Relaxed structures: Sc2InN3

In Sc2InN3, one In atom in 4 was replaced by Al, Zn or Cd. All runs used one cell of 24 atoms, in which the atoms and the lattice relaxed.

Sc2InN3 (Pmmm), relaxed in r2SCAN:
{"group": "Pmmm", "cell": {"a": 3.221, "b": 4.571, "c": 9.63}, "sites": [["In", "2t", 0.5, 0.5, 0.1696], ["N", "1d", 0.5, 0, 0.5], ["N", "1e", 0, 0.5, 0], ["N", "2r", 0, 0.5, 0.3414], ["N", "2s", 0.5, 0, 0.1671], ["Sc", "1a", 0, 0, 0], ["Sc", "1h", 0.5, 0.5, 0.5], ["Sc", "2q", 0, 0, 0.3347]]}

Sc2InN3 (Pmmm), relaxed in r2SCAN+rVV10:
{"group": "Pmmm", "cell": {"a": 3.214, "b": 4.56, "c": 9.609}, "sites": [["In", "2r", 0, 0.5, 0.1696], ["N", "1c", 0, 0, 0.5], ["N", "1f", 0.5, 0.5, 0], ["N", "2q", 0, 0, 0.1671], ["N", "2t", 0.5, 0.5, 0.3414], ["Sc", "1b", 0.5, 0, 0], ["Sc", "1g", 0, 0.5, 0.5], ["Sc", "2s", 0.5, 0, 0.3346]]}

Al substituting for In in Sc2InN3 (Pmmm), 1 in 4, relaxed in r2SCAN:
24
Lattice="-3.1884 4.5211 0 -3.1884 -4.5211 0 3.1884 0 9.5367" pbc="T T T"
In -1.594 -2.261 1.597
N -4.783 0.026 1.579
N -1.594 -0.026 1.579
In -1.594 2.261 1.583
Sc -3.188 0 3.199
Sc 0 0 3.199
N -3.195 -2.261 3.262
N -3.182 2.261 3.262
Sc -1.594 -2.261 4.813
N -1.594 0.016 4.778
Sc -1.594 2.261 4.789
N -1.594 4.505 4.778
N -0.066 -2.261 6.378
Sc -3.188 0 6.384
Sc 0 0 6.384
N 0.066 2.261 6.378
Al -1.594 -2.261 7.932
N -1.594 -0.146 7.94
N 1.594 0.146 7.94
In -1.594 2.261 7.916
N -0.076 -2.261 9.422
N 0.076 2.261 9.422
Sc -3.188 0 9.501
Sc 0 0 9.501

Al substituting for In in Sc2InN3 (Pmmm), 1 in 4, relaxed in PBEsol:
24
Lattice="-3.1727 4.5019 0 -3.1727 -4.5019 0 3.1727 0 9.4846" pbc="T T T"
In -1.586 -2.251 1.588
N -4.759 0.025 1.57
N -1.586 -0.025 1.57
In -1.586 2.251 1.582
Sc -3.173 0 3.185
Sc 0 0 3.185
N -3.179 -2.251 3.255
N -3.167 2.251 3.255
Sc -1.586 -2.251 4.783
N -1.586 0.017 4.752
Sc -1.586 2.251 4.768
N -1.586 4.485 4.752
N -0.068 -2.251 6.334
Sc -3.173 0 6.346
Sc 0 0 6.346
N 0.068 2.251 6.334
Al -1.586 -2.251 7.881
N -1.586 -0.146 7.895
N 1.586 0.146 7.895
In -1.586 2.251 7.867
N -0.078 -2.251 9.369
N 0.078 2.251 9.369
Sc -3.173 0 9.451
Sc 0 0 9.451

Al substituting for In in Sc2InN3 (Pmmm), 1 in 4, relaxed in r2SCAN+rVV10:
24
Lattice="-3.1819 4.5114 0 -3.1819 -4.5114 0 3.1819 0 9.5166" pbc="T T T"
In -1.591 -2.256 1.592
N -4.773 0.025 1.575
N -1.591 -0.025 1.575
In -1.591 2.256 1.581
Sc -3.182 0 3.192
Sc 0 0 3.192
N -3.188 -2.256 3.254
N -3.176 2.256 3.254
Sc -1.591 -2.256 4.801
N -1.591 0.016 4.768
Sc -1.591 2.256 4.78
N -1.591 4.495 4.768
N -0.066 -2.256 6.364
Sc -3.182 0 6.37
Sc 0 0 6.37
N 0.066 2.256 6.364
Al -1.591 -2.256 7.914
N -1.591 -0.145 7.924
N 1.591 0.145 7.924
In -1.591 2.256 7.899
N -0.076 -2.256 9.403
N 0.076 2.256 9.403
Sc -3.182 0 9.482
Sc 0 0 9.482

Zn substituting for In in Sc2InN3 (Pmmm), 1 in 4, relaxed in r2SCAN:
24
Lattice="-3.2062 4.5318 0 -3.2062 -4.5318 0 3.2062 0 9.5913" pbc="T T T"
In -1.603 -2.266 1.623
N -4.809 -0.003 1.604
N -1.603 0.003 1.604
In -1.603 2.266 1.585
Sc -3.206 0 3.215
Sc 0 0 3.215
N -3.207 -2.266 3.276
N -3.206 2.266 3.276
Sc -1.603 -2.266 4.843
N -1.603 0.001 4.803
N 1.603 -0.001 4.803
Sc -1.603 2.266 4.804
N -0.004 -2.266 6.331
N 0.004 2.266 6.331
Sc -3.206 0 6.41
Sc 0 0 6.41
Zn -1.603 -2.266 7.929
N -1.603 -0.03 7.995
N 1.603 0.03 7.995
In -1.603 2.266 7.958
N 0 -2.266 9.574
Sc -3.206 0 9.56
Sc 0 0 9.56
N 0 2.266 9.574

Zn substituting for In in Sc2InN3 (Pmmm), 1 in 4, relaxed in PBEsol:
24
Lattice="-3.1891 4.5099 0 -3.1891 -4.5099 0 3.1891 0 9.5353" pbc="T T T"
In -1.595 -2.255 1.616
N -4.784 -0.003 1.596
N -1.595 0.003 1.596
In -1.595 2.255 1.581
Sc -3.189 0 3.198
Sc 0 0 3.198
N -3.19 -2.255 3.27
N -3.189 2.255 3.27
Sc -1.595 -2.255 4.814
N -1.595 0.002 4.775
N 1.595 -0.002 4.775
Sc -1.595 2.255 4.778
N -0.007 -2.255 6.287
N 0.007 2.255 6.287
Sc -3.189 0 6.372
Sc 0 0 6.372
Zn -1.595 -2.255 7.875
N -1.595 -0.037 7.947
N 1.595 0.037 7.947
In -1.595 2.255 7.907
N -0.004 -2.255 9.513
Sc -3.189 0 9.504
Sc 0 0 9.504
N 0.004 2.255 9.513

Zn substituting for In in Sc2InN3 (Pmmm), 1 in 4, relaxed in r2SCAN+rVV10:
24
Lattice="-3.1992 4.5207 0 -3.1992 -4.5207 0 3.1992 0 9.5697" pbc="T T T"
In -1.6 -2.26 1.619
N -4.799 -0.003 1.601
N -1.6 0.003 1.601
In -1.6 2.26 1.581
Sc -3.199 0 3.207
Sc 0 0 3.207
N -3.2 -2.26 3.269
N -3.199 2.26 3.269
Sc -1.6 -2.26 4.832
N -1.6 0.001 4.792
N 1.6 -0.001 4.792
Sc -1.6 2.26 4.793
N -0.004 -2.26 6.318
N 0.004 2.26 6.318
Sc -3.199 0 6.396
Sc 0 0 6.396
Zn -1.6 -2.26 7.911
In -1.6 2.26 7.94
N -1.6 -0.032 7.977
N 1.6 0.032 7.977
Sc -3.199 0 9.539
Sc 0 0 9.539
N -0.001 -2.26 9.551
N 0.001 2.26 9.551

Cd substituting for In in Sc2InN3 (Pmmm), 1 in 4, relaxed in r2SCAN:
24
Lattice="-3.2263 4.5649 0 -3.2263 -4.5649 0 3.2263 0 9.6585" pbc="T T T"
N -3.189 -2.282 0.048
N -3.263 2.282 0.048
N -4.84 -0.016 1.622
N -1.613 0.016 1.622
In -1.613 2.282 1.624
In -1.613 -2.282 1.655
Sc -3.226 0 3.232
Sc 0 0 3.232
N -3.223 -2.282 3.293
N -3.23 2.282 3.293
N -1.613 -4.555 4.828
Sc -1.613 -2.282 4.85
N -1.613 -0.01 4.828
Sc -1.613 2.282 4.818
N 0.035 -2.282 6.314
N -0.035 2.282 6.314
Sc -3.226 0 6.425
Sc 0 0 6.425
Cd -1.613 -2.282 8.007
In -1.613 2.282 8.013
N -1.613 0.049 8.054
N 1.613 -0.049 8.054
Sc -3.226 0 9.651
Sc 0 0 9.651

Cd substituting for In in Sc2InN3 (Pmmm), 1 in 4, relaxed in PBEsol:
24
Lattice="-3.2095 4.5415 0 -3.2095 -4.5415 0 3.2095 0 9.6003" pbc="T T T"
N -3.174 -2.271 0.044
N -3.245 2.271 0.044
In -1.605 -2.271 1.65
N -4.814 -0.015 1.613
N -1.605 0.015 1.613
In -1.605 2.271 1.618
Sc -3.209 0 3.214
Sc 0 0 3.214
N -3.207 -2.271 3.286
N -3.212 2.271 3.286
N -1.605 -4.532 4.799
Sc -1.605 -2.271 4.822
N -1.605 -0.009 4.799
Sc -1.605 2.271 4.788
N 0.034 -2.271 6.269
N -0.034 2.271 6.269
Sc -3.209 0 6.387
Sc 0 0 6.387
Cd -1.605 -2.271 7.95
N -1.605 0.042 8.005
N 1.605 -0.042 8.005
In -1.605 2.271 7.96
Sc -3.209 0 9.591
Sc 0 0 9.591

Cd substituting for In in Sc2InN3 (Pmmm), 1 in 4, relaxed in r2SCAN+rVV10:
24
Lattice="-3.2186 4.5541 0 -3.2186 -4.5541 0 3.2186 0 9.6358" pbc="T T T"
N -3.182 -2.277 0.046
N -3.255 2.277 0.046
N -4.828 -0.016 1.618
N -1.609 0.016 1.618
In -1.609 2.277 1.621
In -1.609 -2.277 1.652
Sc -3.219 0 3.224
Sc 0 0 3.224
N -3.216 -2.277 3.286
N -3.222 2.277 3.286
N -1.609 -4.545 4.817
Sc -1.609 -2.277 4.839
N -1.609 -0.009 4.817
Sc -1.609 2.277 4.806
N 0.035 -2.277 6.301
N -0.035 2.277 6.301
Sc -3.219 0 6.41
Sc 0 0 6.41
Cd -1.609 -2.277 7.988
N -1.609 0.047 8.035
N 1.609 -0.047 8.035
In -1.609 2.277 7.993
Sc -3.219 0 9.628
Sc 0 0 9.628
